Relaxed structures: Nb3Mo3Al2C4

One point defect at a time was put into Nb3Mo3Al2C4: C vacancy (site 4 of 4); Al vacancy (next to 6 Al and 6 Mo); Mo vacancy (site 1 of 3). The perfect cell has 48 atoms. Its lattice was held, and the atoms relaxed.

Nb3Mo3Al2C4 (P3m1), relaxed in r2SCAN:
{"group": "P3m1", "cell": {"a": 3.076, "c": 18.92}, "sites": [["Al", "1a", 0, 0, 0.2514], ["Al", "1a", 0, 0, 0.7483], ["C", "1b", "1/3", "2/3", 0.0757], ["C", "1b", "1/3", "2/3", 0.4267], ["C", "1c", "2/3", "1/3", 0.5636], ["C", "1c", "2/3", "1/3", 0.9347], ["Mo", "1a", 0, 0, 0.4962], ["Mo", "1c", "2/3", "1/3", 0.136], ["Mo", "1c", "2/3", "1/3", 0.3675], ["Nb", "1a", 0, 0, 0.0044], ["Nb", "1b", "1/3", "2/3", 0.6281], ["Nb", "1b", "1/3", "2/3", 0.8674]]}

Nb3Mo3Al2C4 (P3m1), relaxed in PBEsol:
{"group": "P3m1", "cell": {"a": 3.058, "c": 18.806}, "sites": [["Al", "1a", 0, 0, 0.2517], ["Al", "1a", 0, 0, 0.7486], ["C", "1b", "1/3", "2/3", 0.5731], ["C", "1b", "1/3", "2/3", 0.9243], ["C", "1c", "2/3", "1/3", 0.0655], ["C", "1c", "2/3", "1/3", 0.4365], ["Mo", "1a", 0, 0, 0.5036], ["Mo", "1c", "2/3", "1/3", 0.6326], ["Mo", "1c", "2/3", "1/3", 0.8639], ["Nb", "1a", 0, 0, 0.9958], ["Nb", "1b", "1/3", "2/3", 0.1322], ["Nb", "1b", "1/3", "2/3", 0.3723]]}

A neutral C vacancy (site 4 of 4) in Nb3Mo3Al2C4 (P3m1), 48-atom cell, relaxed in r2SCAN:
{"group": "P3m1", "cell": {"a": 6.152, "c": 18.92}, "sites": [["Al", "1c", "2/3", "1/3", 0.2529], ["Al", "1c", "2/3", "1/3", 0.7454], ["Al", "3d", 0.166, 0.3319, 0.2521], ["Al", "3d", 0.1665, 0.3329, 0.7474], ["C", "1a", 0, 0, 0.9343], ["C", "1b", "1/3", "2/3", 0.0756], ["C", "1b", "1/3", "2/3", 0.4309], ["C", "3d", 0.0001, 0.5, 0.5628], ["C", "3d", 0.0001, 0.5001, 0.9344], ["C", "3d", 0.3335, 0.1668, 0.0757], ["C", "3d", 0.3341, 0.1671, 0.4276], ["Mo", "1a", 0, 0, 0.1362], ["Mo", "1a", 0, 0, 0.3696], ["Mo", "1c", "2/3", "1/3", 0.4969], ["Mo", "3d", 0.0008, 0.5004, 0.1362], ["Mo", "3d", 0.1607, 0.3214, 0.4978], ["Mo", "3d", 0.5018, 0.0036, 0.3669], ["Nb", "1b", "1/3", "2/3", 0.6262], ["Nb", "1b", "1/3", "2/3", 0.8674], ["Nb", "1c", "2/3", "1/3", 0.0041], ["Nb", "3d", 0.1666, 0.3333, 0.0041], ["Nb", "3d", 0.3303, 0.1651, 0.6272], ["Nb", "3d", 0.3337, 0.1668, 0.8669]]}

A neutral C vacancy (site 4 of 4) in Nb3Mo3Al2C4 (P3m1), 48-atom cell, relaxed in PBEsol:
{"group": "P3m1", "cell": {"a": 6.116, "c": 18.806}, "sites": [["Al", "1c", "2/3", "1/3", 0.2527], ["Al", "1c", "2/3", "1/3", 0.7453], ["Al", "3d", 0.1662, 0.3324, 0.2522], ["Al", "3d", 0.1663, 0.3326, 0.7474], ["C", "1a", 0, 0, 0.934], ["C", "1b", "1/3", "2/3", 0.0756], ["C", "1b", "1/3", "2/3", 0.4305], ["C", "3d", 0.0001, 0.5, 0.9341], ["C", "3d", 0.3334, 0.1667, 0.0757], ["C", "3d", 0.3344, 0.1672, 0.4281], ["C", "3d", 0.5, 0, 0.5629], ["Mo", "1a", 0, 0, 0.1363], ["Mo", "1a", 0, 0, 0.3693], ["Mo", "1c", "2/3", "1/3", 0.4977], ["Mo", "3d", 0.0007, 0.5004, 0.1362], ["Mo", "3d", 0.1635, 0.3271, 0.4968], ["Mo", "3d", 0.5021, 0.0041, 0.3672], ["Nb", "1b", "1/3", "2/3", 0.6262], ["Nb", "1b", "1/3", "2/3", 0.8677], ["Nb", "1c", "2/3", "1/3", 0.0039], ["Nb", "3d", 0.1666, 0.3333, 0.004], ["Nb", "3d", 0.33, 0.165, 0.6272], ["Nb", "3d", 0.3337, 0.1668, 0.8672]]}

A neutral Al vacancy (next to 6 Al and 6 Mo) in Nb3Mo3Al2C4 (P3m1), 48-atom cell, relaxed in r2SCAN:
{"group": "P3m1", "cell": {"a": 6.152, "c": 18.92}, "sites": [["Al", "1a", 0, 0, 0.7482], ["Al", "3d", 0.0014, 0.5007, 0.7484], ["Al", "3d", 0.0036, 0.5018, 0.2517], ["C", "1b", "1/3", "2/3", 0.5607], ["C", "1b", "1/3", "2/3", 0.9361], ["C", "1c", "2/3", "1/3", 0.0774], ["C", "1c", "2/3", "1/3", 0.4228], ["C", "3d", 0.1658, 0.3316, 0.0775], ["C", "3d", 0.1672, 0.3344, 0.4255], ["C", "3d", 0.3316, 0.1658, 0.5628], ["C", "3d", 0.3334, 0.1667, 0.9358], ["Mo", "1a", 0, 0, 0.488], ["Mo", "1b", "1/3", "2/3", 0.1371], ["Mo", "1b", "1/3", "2/3", 0.3678], ["Mo", "3d", 0.3385, 0.1693, 0.3664], ["Mo", "3d", 0.3392, 0.1696, 0.1368], ["Mo", "3d", 0.5068, 0.0136, 0.4965], ["Nb", "1a", 0, 0, 0.0059], ["Nb", "1c", "2/3", "1/3", 0.629], ["Nb", "1c", "2/3", "1/3", 0.8679], ["Nb", "3d", 0.1661, 0.3323, 0.6273], ["Nb", "3d", 0.1666, 0.3332, 0.868], ["Nb", "3d", 0.5003, 0.0005, 0.0059]]}

A neutral Al vacancy (next to 6 Al and 6 Mo) in Nb3Mo3Al2C4 (P3m1), 48-atom cell, relaxed in PBEsol:
{"group": "P3m1", "cell": {"a": 6.116, "c": 18.806}, "sites": [["Al", "1a", 0, 0, 0.7482], ["Al", "3d", 0.0005, 0.5002, 0.7484], ["Al", "3d", 0.0023, 0.5012, 0.2515], ["C", "1b", "1/3", "2/3", 0.5611], ["C", "1b", "1/3", "2/3", 0.9358], ["C", "1c", "2/3", "1/3", 0.0774], ["C", "1c", "2/3", "1/3", 0.4245], ["C", "3d", 0.1659, 0.3319, 0.0772], ["C", "3d", 0.1667, 0.3333, 0.4254], ["C", "3d", 0.3324, 0.1662, 0.5627], ["C", "3d", 0.3333, 0.1667, 0.9355], ["Mo", "1a", 0, 0, 0.4919], ["Mo", "1b", "1/3", "2/3", 0.1369], ["Mo", "1b", "1/3", "2/3", 0.3669], ["Mo", "3d", 0.3379, 0.169, 0.1366], ["Mo", "3d", 0.3396, 0.1698, 0.367], ["Mo", "3d", 0.503, 0.006, 0.4957], ["Nb", "1a", 0, 0, 0.0056], ["Nb", "1c", "2/3", "1/3", 0.6278], ["Nb", "1c", "2/3", "1/3", 0.8682], ["Nb", "3d", 0.1665, 0.3329, 0.6274], ["Nb", "3d", 0.1666, 0.3332, 0.8682], ["Nb", "3d", 0.5002, 0.0005, 0.0057]]}

A neutral Mo vacancy (site 1 of 3) in Nb3Mo3Al2C4 (P3m1), 48-atom cell, relaxed in r2SCAN:
{"group": "P3m1", "cell": {"a": 6.152, "c": 18.92}, "sites": [["Al", "1c", "2/3", "1/3", 0.2548], ["Al", "1c", "2/3", "1/3", 0.7479], ["Al", "3d", 0.1672, 0.3343, 0.253], ["Al", "3d", 0.1678, 0.3356, 0.7478], ["C", "1a", 0, 0, 0.5624], ["C", "1a", 0, 0, 0.9353], ["C", "1b", "1/3", "2/3", 0.0758], ["C", "1b", "1/3", "2/3", 0.4258], ["C", "3d", 0.0002, 0.5001, 0.5613], ["C", "3d", 0.3252, 0.1626, 0.4239], ["C", "3d", 0.3318, 0.1659, 0.077], ["C", "3d", 0.5002, 0.0004, 0.9353], ["Mo", "1a", 0, 0, 0.1393], ["Mo", "1c", "2/3", "1/3", 0.4939], ["Mo", "3d", 0.0029, 0.5015, 0.1363], ["Mo", "3d", 0.1604, 0.3208, 0.4924], ["Mo", "3d", 0.5035, 0.007, 0.3714], ["Nb", "1b", "1/3", "2/3", 0.6254], ["Nb", "1b", "1/3", "2/3", 0.8682], ["Nb", "1c", "2/3", "1/3", 0.0052], ["Nb", "3d", 0.1665, 0.3329, 0.0053], ["Nb", "3d", 0.3334, 0.1667, 0.8677], ["Nb", "3d", 0.3346, 0.1673, 0.6282]]}

A neutral Mo vacancy (site 1 of 3) in Nb3Mo3Al2C4 (P3m1), 48-atom cell, relaxed in PBEsol:
{"group": "P3m1", "cell": {"a": 6.116, "c": 18.806}, "sites": [["Al", "1a", 0, 0, 0.2545], ["Al", "1a", 0, 0, 0.748], ["Al", "3d", 0.0017, 0.5008, 0.2537], ["Al", "3d", 0.5008, 0.0017, 0.7478], ["C", "1b", "1/3", "2/3", 0.5624], ["C", "1b", "1/3", "2/3", 0.9351], ["C", "1c", "2/3", "1/3", 0.0761], ["C", "1c", "2/3", "1/3", 0.4261], ["C", "3d", 0.1673, 0.3347, 0.077], ["C", "3d", 0.1718, 0.3436, 0.4238], ["C", "3d", 0.3331, 0.1665, 0.9352], ["C", "3d", 0.3333, 0.1666, 0.5611], ["Mo", "1a", 0, 0, 0.4934], ["Mo", "1b", "1/3", "2/3", 0.139], ["Mo", "3d", 0.0109, 0.5055, 0.4928], ["Mo", "3d", 0.3264, 0.1632, 0.371], ["Mo", "3d", 0.3356, 0.1678, 0.1366], ["Nb", "1a", 0, 0, 0.0052], ["Nb", "1c", "2/3", "1/3", 0.6253], ["Nb", "1c", "2/3", "1/3", 0.8684], ["Nb", "3d", 0.0003, 0.5002, 0.0051], ["Nb", "3d", 0.166, 0.3321, 0.6276], ["Nb", "3d", 0.1666, 0.3333, 0.868]]}
